Relaxed structures: HgAl2S4

The amount of Co in HgAl2S4 was varied, by putting it in place of one Al atom in cells of 56 and 14 atoms. In each cell the atoms and the lattice relaxed.

HgAl2S4 (Fd-3m), relaxed in PBE (VASP):
{"group": "Fd-3m", "origin": 2, "cell": {"a": 10.398}, "sites": [["Al", "16d", 0, 0, 0.5], ["Hg", "8a", 0.125, 0.125, 0.125], ["S", "32e", 0.0154, 0.0154, 0.7346]]}

Co substituting for Al in HgAl2S4 (Fd-3m), 6.25% Co, relaxed in PBE (VASP):
{"group": "R-3m", "cell": {"a": 14.663, "c": 17.946}, "sites": [["Al", "9e", 0, 0.5, 0], ["Al", "18g", 0, 0.2504, 0.5], ["Al", "18h", 0.0832, 0.1663, 0.1652], ["Co", "3a", 0, 0, 0], ["Hg", "6c", 0, 0, 0.3742], ["Hg", "18h", 0.0046, 0.5023, 0.6245], ["S", "6c", 0, 0, 0.2338], ["S", "18h", 0.0005, 0.5003, 0.2348], ["S", "18h", 0.0696, 0.1393, 0.9164], ["S", "18h", 0.0937, 0.1874, 0.4216], ["S", "36i", 0.0194, 0.2592, 0.2443]]}

Co substituting for Al in HgAl2S4 (Fd-3m), 25% Co, relaxed in PBE (VASP):
{"group": "R-3m", "cell": {"a": 7.271, "c": 17.783}, "sites": [["Al", "9e", 0, 0.5, 0], ["Co", "3b", 0, 0, 0.5], ["Hg", "6c", 0, 0, 0.1243], ["S", "6c", 0, 0, 0.2655], ["S", "18h", 0.0506, 0.5253, 0.2513]]}
